Relaxed structures: In3AlN2P2

One point defect at a time was put into In3AlN2P2: Al-on-P antisite (next to 4 In); P vacancy (next to 3 Al and 1 In). The perfect cell has 32 atoms. Its lattice was held, and the atoms relaxed.

In3AlN2P2 (P3m1), relaxed in r2SCAN (VASP):
{"group": "P3m1", "cell": {"a": 3.764, "c": 12.392}, "sites": [["Al", "1c", "2/3", "1/3", 0.9782], ["In", "1b", "1/3", "2/3", 0.2542], ["In", "1b", "1/3", "2/3", 0.7766], ["In", "1c", "2/3", "1/3", 0.4798], ["N", "1c", "2/3", "1/3", 0.3053], ["N", "1c", "2/3", "1/3", 0.8268], ["P", "1b", "1/3", "2/3", 0.0479], ["P", "1b", "1/3", "2/3", 0.5711]]}

In3AlN2P2 (P3m1), relaxed in PBEsol (VASP):
{"group": "P3m1", "cell": {"a": 3.748, "c": 12.389}, "sites": [["Al", "1c", "2/3", "1/3", 0.9781], ["In", "1a", 0, 0, 0.2544], ["In", "1a", 0, 0, 0.7773], ["In", "1c", "2/3", "1/3", 0.4785], ["N", "1c", "2/3", "1/3", 0.305], ["N", "1c", "2/3", "1/3", 0.8261], ["P", "1a", 0, 0, 0.0487], ["P", "1a", 0, 0, 0.5718]]}

A neutral Al-on-P antisite (next to 4 In) in In3AlN2P2 (P3m1), 32-atom cell, relaxed in r2SCAN (VASP):
{"group": "P3m1", "cell": {"a": 7.529, "c": 12.392}, "sites": [["Al", "1a", 0, 0, 0.4126], ["Al", "1b", "1/3", "2/3", 0.0243], ["Al", "3d", 0.3383, 0.1691, 0.0182], ["In", "1a", 0, 0, 0.2082], ["In", "1a", 0, 0, 0.749], ["In", "1b", "1/3", "2/3", 0.5185], ["In", "3d", 0.0037, 0.5019, 0.7482], ["In", "3d", 0.3333, 0.1667, 0.5304], ["In", "3d", 0.5016, 0.0033, 0.2208], ["N", "1b", "1/3", "2/3", 0.1753], ["N", "1b", "1/3", "2/3", 0.6928], ["N", "3d", 0.3363, 0.1681, 0.7018], ["N", "3d", 0.3425, 0.1712, 0.1681], ["P", "1a", 0, 0, 0.9546], ["P", "3d", 0.004, 0.502, 0.9514], ["P", "3d", 0.5021, 0.0043, 0.4293]]}

A neutral Al-on-P antisite (next to 4 In) in In3AlN2P2 (P3m1), 32-atom cell, relaxed in PBEsol (VASP):
{"group": "P3m1", "cell": {"a": 7.495, "c": 12.389}, "sites": [["Al", "1a", 0, 0, 0.4107], ["Al", "1b", "1/3", "2/3", 0.0251], ["Al", "3d", 0.339, 0.1695, 0.0182], ["In", "1a", 0, 0, 0.2063], ["In", "1a", 0, 0, 0.7491], ["In", "1b", "1/3", "2/3", 0.5185], ["In", "3d", 0.0042, 0.5021, 0.7478], ["In", "3d", 0.3326, 0.1663, 0.5313], ["In", "3d", 0.5016, 0.0031, 0.2211], ["N", "1b", "1/3", "2/3", 0.1767], ["N", "1b", "1/3", "2/3", 0.6924], ["N", "3d", 0.3361, 0.1681, 0.7022], ["N", "3d", 0.3426, 0.1713, 0.1689], ["P", "1a", 0, 0, 0.9542], ["P", "3d", 0.0047, 0.5024, 0.9504], ["P", "3d", 0.5025, 0.0051, 0.429]]}

A neutral P vacancy (next to 3 Al and 1 In) in In3AlN2P2 (P3m1), 32-atom cell, relaxed in r2SCAN (VASP):
{"group": "P3m1", "cell": {"a": 7.529, "c": 12.392}, "sites": [["Al", "1b", "1/3", "2/3", 0.0242], ["Al", "3d", 0.3378, 0.1689, 0.0213], ["In", "1a", 0, 0, 0.2239], ["In", "1a", 0, 0, 0.7594], ["In", "1b", "1/3", "2/3", 0.5162], ["In", "3d", 0.0006, 0.5003, 0.7407], ["In", "3d", 0.0011, 0.5005, 0.226], ["In", "3d", 0.3294, 0.1647, 0.5218], ["N", "1b", "1/3", "2/3", 0.1745], ["N", "1b", "1/3", "2/3", 0.6918], ["N", "3d", 0.3308, 0.1654, 0.1707], ["N", "3d", 0.3316, 0.1658, 0.6972], ["P", "1a", 0, 0, 0.4278], ["P", "3d", 0.0039, 0.502, 0.9491], ["P", "3d", 0.5019, 0.0038, 0.4302]]}

A neutral P vacancy (next to 3 Al and 1 In) in In3AlN2P2 (P3m1), 32-atom cell, relaxed in PBEsol (VASP):
{"group": "P3m1", "cell": {"a": 7.495, "c": 12.389}, "sites": [["Al", "1b", "1/3", "2/3", 0.0242], ["Al", "3d", 0.3313, 0.1657, 0.0207], ["In", "1a", 0, 0, 0.2247], ["In", "1a", 0, 0, 0.7582], ["In", "1b", "1/3", "2/3", 0.5169], ["In", "3d", 0.0003, 0.5001, 0.2245], ["In", "3d", 0.001, 0.5005, 0.7413], ["In", "3d", 0.3304, 0.1652, 0.5231], ["N", "1b", "1/3", "2/3", 0.1752], ["N", "1b", "1/3", "2/3", 0.6917], ["N", "3d", 0.33, 0.165, 0.1712], ["N", "3d", 0.3316, 0.1658, 0.6979], ["P", "1a", 0, 0, 0.4285], ["P", "3d", 0.0035, 0.5017, 0.9486], ["P", "3d", 0.502, 0.0041, 0.4293]]}
